Relaxed structures: NbMo6

One point defect at a time was put into NbMo6: Nb vacancy; Mo-on-Nb antisite; O interstitial. The perfect cell has 35 atoms. Its lattice was held, and the atoms relaxed.

NbMo6 (R-3), relaxed in r2SCAN+D3(BJ)-ATM:
{"group": "R-3", "cell": {"a": 11.83, "c": 2.739}, "sites": [["Mo", "18f", 0.0479, 0.808, 0.667], ["Nb", "3a", 0, 0, 0]]}

A neutral Nb vacancy in NbMo6 (R-3), 35-atom cell, relaxed in r2SCAN:
{"group": "R-3", "cell": {"a": 11.859, "c": 13.731}, "sites": [["Mo", "18f", 0.047, 0.2386, 0.0661], ["Mo", "18f", 0.0473, 0.2399, 0.4661], ["Mo", "18f", 0.0477, 0.239, 0.667], ["Mo", "18f", 0.048, 0.2394, 0.8689], ["Mo", "18f", 0.0485, 0.2391, 0.2656], ["Nb", "6c", 0, 0, 0.1922], ["Nb", "6c", 0, 0, 0.3995]]}

A neutral Nb vacancy in NbMo6 (R-3), 35-atom cell, relaxed in PBEsol:
{"group": "R-3", "cell": {"a": 11.781, "c": 13.624}, "sites": [["Mo", "18f", 0.0471, 0.2383, 0.0659], ["Mo", "18f", 0.0472, 0.2399, 0.466], ["Mo", "18f", 0.0478, 0.2392, 0.6668], ["Mo", "18f", 0.048, 0.2392, 0.8687], ["Mo", "18f", 0.0484, 0.239, 0.2655], ["Nb", "6c", 0, 0, 0.1926], ["Nb", "6c", 0, 0, 0.3995]]}

A neutral Nb vacancy in NbMo6 (R-3), 35-atom cell, relaxed in r2SCAN+D3(BJ)-ATM:
{"group": "R-3", "cell": {"a": 11.83, "c": 13.694}, "sites": [["Mo", "18f", 0.0469, 0.2384, 0.066], ["Mo", "18f", 0.0473, 0.2399, 0.4661], ["Mo", "18f", 0.0477, 0.239, 0.667], ["Mo", "18f", 0.048, 0.2393, 0.8689], ["Mo", "18f", 0.0485, 0.239, 0.2656], ["Nb", "6c", 0, 0, 0.1921], ["Nb", "6c", 0, 0, 0.3995]]}

A neutral Mo-on-Nb antisite in NbMo6 (R-3), 35-atom cell, relaxed in r2SCAN:
{"group": "R-3", "cell": {"a": 11.859, "c": 13.731}, "sites": [["Mo", "3a", 0, 0, 0], ["Mo", "18f", 0.0473, 0.2384, 0.0661], ["Mo", "18f", 0.0477, 0.2396, 0.8668], ["Mo", "18f", 0.0477, 0.2399, 0.2664], ["Mo", "18f", 0.0483, 0.2399, 0.6668], ["Mo", "18f", 0.0484, 0.2401, 0.4667], ["Nb", "6c", 0, 0, 0.1982], ["Nb", "6c", 0, 0, 0.3999]]}

A neutral Mo-on-Nb antisite in NbMo6 (R-3), 35-atom cell, relaxed in PBEsol:
{"group": "R-3", "cell": {"a": 11.781, "c": 13.624}, "sites": [["Mo", "3a", 0, 0, 0], ["Mo", "18f", 0.0473, 0.2384, 0.0661], ["Mo", "18f", 0.0477, 0.2398, 0.2664], ["Mo", "18f", 0.0477, 0.2395, 0.8668], ["Mo", "18f", 0.0483, 0.2398, 0.6667], ["Mo", "18f", 0.0484, 0.24, 0.4667], ["Nb", "6c", 0, 0, 0.1984], ["Nb", "6c", 0, 0, 0.3999]]}

A neutral Mo-on-Nb antisite in NbMo6 (R-3), 35-atom cell, relaxed in r2SCAN+D3(BJ)-ATM:
{"group": "R-3", "cell": {"a": 11.83, "c": 13.694}, "sites": [["Mo", "3a", 0, 0, 0], ["Mo", "18f", 0.0473, 0.2384, 0.0661], ["Mo", "18f", 0.0477, 0.2399, 0.2664], ["Mo", "18f", 0.0477, 0.2396, 0.8668], ["Mo", "18f", 0.0483, 0.2399, 0.6668], ["Mo", "18f", 0.0484, 0.2401, 0.4667], ["Nb", "6c", 0, 0, 0.1982], ["Nb", "6c", 0, 0, 0.3999]]}

A neutral O interstitial in NbMo6 (R-3), 35-atom cell, relaxed in r2SCAN:
36
Lattice="-5.9295 -3.4234 4.5772 0 6.8468 4.5772 -5.9295 3.4234 -4.5772" pbc="T T T"
Nb -5.932 3.403 -1.849
Mo -4.228 5.391 -0.951
Mo -5.091 0.936 -0.922
O -3.021 1.629 -0.893
Mo -8.481 3.872 -0.947
Mo -7.624 1.413 -0.024
Mo -6.781 5.86 -0.012
Mo -3.412 3.188 0.171
Mo -2.545 0.453 0.895
Mo -10.141 1.923 0.883
Nb -5.966 3.408 0.908
Mo -5.071 7.777 0.881
Mo -9.298 -0.524 1.798
Mo -5.078 0.935 1.817
Mo -0.833 2.429 1.809
Mo -8.489 3.881 1.795
Mo -4.263 5.4 1.836
Mo -7.621 8.276 1.816
Mo -2.474 7.041 2.512
Mo -4.215 -1.481 2.721
Mo -7.627 1.421 2.716
Mo -10.98 4.345 2.705
Mo -6.784 5.871 2.735
Mo -3.356 2.901 2.753
Mo -6.739 -1.004 3.619
Nb -5.915 3.392 3.632
Mo -1.677 4.817 3.645
Mo -9.283 6.332 3.645
Mo -5.052 0.904 4.532
Mo -8.471 3.878 4.51
Nb -11.835 6.803 4.541
Mo -4.207 5.35 4.555
Mo -7.564 1.394 5.436
Mo -3.344 2.899 5.475
Mo -6.761 5.848 5.458
Nb -5.862 3.372 6.358

A neutral O interstitial in NbMo6 (R-3), 35-atom cell, relaxed in PBEsol:
36
Lattice="-5.8905 -3.4009 4.5413 0 6.8018 4.5413 -5.8905 3.4009 -4.5413" pbc="T T T"
Nb -5.884 3.382 -1.841
Mo -5.099 0.909 -0.926
Mo -8.417 3.851 -0.932
Mo -4.195 5.366 -0.949
O -3.163 1.461 -0.733
Mo -7.581 1.408 -0.023
Mo -6.727 5.824 -0.022
Mo -3.357 3.158 0.123
Mo -2.518 0.433 0.912
Mo -10.071 1.917 0.877
Nb -5.908 3.382 0.887
Mo -5.032 7.735 0.87
Mo -9.233 -0.505 1.766
Mo -5.051 0.933 1.808
Mo -0.823 2.418 1.788
Mo -8.424 3.862 1.776
Mo -4.218 5.369 1.807
Mo -7.569 8.213 1.802
Mo -2.44 7.061 2.5
Mo -4.179 -1.472 2.699
Mo -7.573 1.411 2.693
Mo -3.324 2.88 2.719
Mo -10.904 4.327 2.684
Mo -6.746 5.817 2.698
Mo -6.672 -0.979 3.591
Nb -5.869 3.374 3.594
Mo -1.664 4.801 3.615
Mo -9.224 6.29 3.615
Mo -5.015 0.909 4.498
Mo -8.406 3.857 4.465
Mo -4.183 5.302 4.513
Nb -11.76 6.769 4.503
Mo -7.509 1.411 5.4
Mo -3.323 2.881 5.424
Mo -6.722 5.81 5.421
Nb -5.817 3.357 6.303

A neutral O interstitial in NbMo6 (R-3), 35-atom cell, relaxed in r2SCAN+D3(BJ)-ATM:
36
Lattice="-5.9151 -3.4151 4.5647 0 6.8301 4.5647 -5.9151 3.4151 -4.5647" pbc="T T T"
Nb -5.918 3.395 -1.843
Mo -5.077 0.936 -0.92
O -3.003 1.641 -0.911
Mo -8.46 3.862 -0.945
Mo -4.219 5.377 -0.949
Mo -7.605 1.409 -0.023
Mo -6.765 5.844 -0.012
Mo -3.407 3.179 0.175
Mo -2.537 0.454 0.89
Mo -10.118 1.919 0.88
Nb -5.953 3.399 0.907
Mo -5.059 7.758 0.879
Mo -9.276 -0.524 1.797
Mo -5.065 0.933 1.811
Mo -0.832 2.421 1.804
Mo -8.469 3.871 1.79
Mo -4.255 5.384 1.832
Mo -7.603 8.257 1.811
Mo -2.466 7.018 2.506
Mo -4.204 -1.477 2.713
Mo -7.609 1.418 2.709
Mo -3.349 2.894 2.748
Mo -10.954 4.334 2.699
Mo -6.768 5.857 2.729
Mo -6.726 -1.003 3.609
Nb -5.901 3.383 3.624
Mo -1.671 4.804 3.636
Mo -9.261 6.316 3.635
Mo -5.04 0.902 4.52
Mo -8.451 3.869 4.499
Mo -4.197 5.339 4.543
Nb -11.806 6.786 4.529
Mo -7.544 1.389 5.421
Mo -6.744 5.832 5.443
Mo -3.337 2.891 5.46
Nb -5.847 3.363 6.341
